Relaxed structures: ZrTiO4

In ZrTiO4, a fraction x of the Zr atoms was replaced by Hf. Every composition used one cell of 12 atoms with 2 of these sites, and the atoms and the lattice relaxed.

ZrTiO4 (Pmn21), unstable to distortion according to a learned potential, relaxed in PBE (VASP):
{"group": "Pmn2_1", "cell": {"a": 3.141, "b": 9.541, "c": 4.756}, "sites": [["O", "2a", 0, 0.032, 0.8005], ["O", "2a", 0, 0.2352, 0.2069], ["O", "2a", 0, 0.5226, 0.801], ["O", "2a", 0, 0.7096, 0.179], ["Ti", "2a", 0, 0.3839, 0.5073], ["Zr", "2a", 0, 0.8663, 0.5054]]}

HfZrTi2O8 (Pm), unstable to distortion according to a learned potential, relaxed in PBE (VASP):
{"group": "Pm", "cell": {"a": 4.747, "b": 3.129, "c": 9.514, "beta": 90.06}, "sites": [["Hf", "1b", 0.0042, 0.5, 0.866], ["O", "1a", 0.1797, 0, 0.2902], ["O", "1a", 0.2059, 0, 0.7658], ["O", "1a", 0.8016, 0, 0.4777], ["O", "1a", 0.8025, 0, 0.9672], ["O", "1b", 0.2989, 0.5, 0.0297], ["O", "1b", 0.3026, 0.5, 0.5238], ["O", "1b", 0.6819, 0.5, 0.7116], ["O", "1b", 0.7067, 0.5, 0.2345], ["Ti", "1a", 0.5055, 0, 0.6175], ["Ti", "1b", 0.0058, 0.5, 0.3839], ["Zr", "1a", 0.5046, 0, 0.1321]]}
